Computed properties of SrCa2MgSi2 (Pmn21)

This crystal was derived from SrCa2MgPb2 (Pmn21; itself made from SrCaPb by substitution) by replacing Pb by Si.

Structure relaxed by PBE in the program GPAW. Also run on that structure: the hybrid PBE0 (VASP) and r2SCAN (VASP).

Computing times, on virtual CPUs of a shared server
Method | k-points | One run
PBE (GPAW) | 5×3×3 | 9.6 min on 2 CPUs
r2SCAN (VASP) | 5×3×3 | not given
PBE0 (VASP) | 3×2×2 | not given
One run is the wall time to compute the 12-atom cell from scratch, at fixed geometry with those k-points, plus any analysis of its bands, orbitals and charges, which differs between methods.

The PBE0 k-mesh misses a band edge, which was reached by a step of 0.37 eV along the PBE bands.

The crystal is orthorhombic (Pmn21). Its primitive cell in POSCAR format:
SrCa2MgSi2
1.0
4.7277 0 0
0 7.7195 0
0 0 9.4167
Mg Ca Sr Si
2 4 2 4
Direct
0.5 0.8125 0.1072
0 0.1875 0.6072
0 0.8388 0.4084
0.5 0.5382 0.6127
0 0.4618 0.1127
0.5 0.1612 0.9084
0 0.7824 0.8204
0.5 0.2176 0.3204
0 0.0186 0.1117
0.5 0.5351 0.9396
0 0.4649 0.4396
0.5 0.9814 0.6117

Property | Method and value
Band gap (eV) | PBE gives 0.03, PBE0 gives 0.99, r2SCAN gives 0.19
Formation energy (eV/atom) | PBE gives −0.340
Volume per atom (Å³) | PBE gives 28.64

The machine-learned potential PET-OMAD-S+D3(BJ) has no result, as it relaxes the parent to another structure.